Crystal record: Mg3PbF8 (Cmmm)

Mg3PbF8 was derived from Ca3PbF8 (Cmmm; itself made from CaF2 by substitution) by replacing Ca by Mg.

We optimised the atoms and lattice with plane-wave PBE in Quantum ESPRESSO, keeping the symmetry. We then ran the hybrid HSE06@PBE (GPAW) and mBJ (VASP) on the result. For comparison we relaxed it with the machine-learned potential PET-MAD-S 1.6.

Computing times, on virtual CPUs of a shared server
Method | k-points | One run
PBE (Quantum ESPRESSO) | 4×4×6 | 2 min on 2 CPUs
mBJ (VASP) | 4×4×6 | not given
HSE06@PBE (GPAW) | 2×2×4 | not given
PET-MAD-S 1.6 | n/a | under 1 s on 1 CPU
One run is the wall time to compute the 12-atom cell from scratch, at fixed geometry with those k-points, plus any analysis of its bands, orbitals and charges, which differs between methods.

A machine-learned potential finds that this structure, once disturbed, distorts and gains at least 97 meV per atom. Spin-orbit coupling is left out of the properties listed below, though the crystal holds Pb.

data_Mg3PbF8
_symmetry_space_group_name_H-M 'Cmmm'
_symmetry_Int_Tables_number 65
_cell_length_a 7.798
_cell_length_b 10.943
_cell_length_c 3.445
_cell_angle_alpha 90
_cell_angle_beta 90
_cell_angle_gamma 90
loop_
_atom_site_label
_atom_site_fract_x
_atom_site_fract_y
_atom_site_fract_z
F1 0 0.3354 0
F2 0 0.1096 0
F3 0.2383 0.134 0.5
Mg1 0.25 0.25 0
Mg2 0 0 0.5
Pb1 0 0.5 0.5

Mg has 8 F at 2.10 to 2.48 Å; Pb has 8 F at 2.49 to 2.51 Å.

Band gap (eV): PBE gives 3.75, HSE06@PBE gives 5.02, mBJ gives 4.93
Formation energy (eV/atom): PBE gives −3.043, PET-MAD-S 1.6 gives −3.330
Volume per atom (Å³): PBE gives 12.25, PET-MAD-S 1.6 gives 11.71

In PBE the gap is indirect; the valence edge is mainly F p; the conduction edge is mainly Pb p and F p.

At 0 K, PET-MAD-S 1.6 finds it unstable, with imaginary vibration at the zone centre (down to 129i cm⁻¹).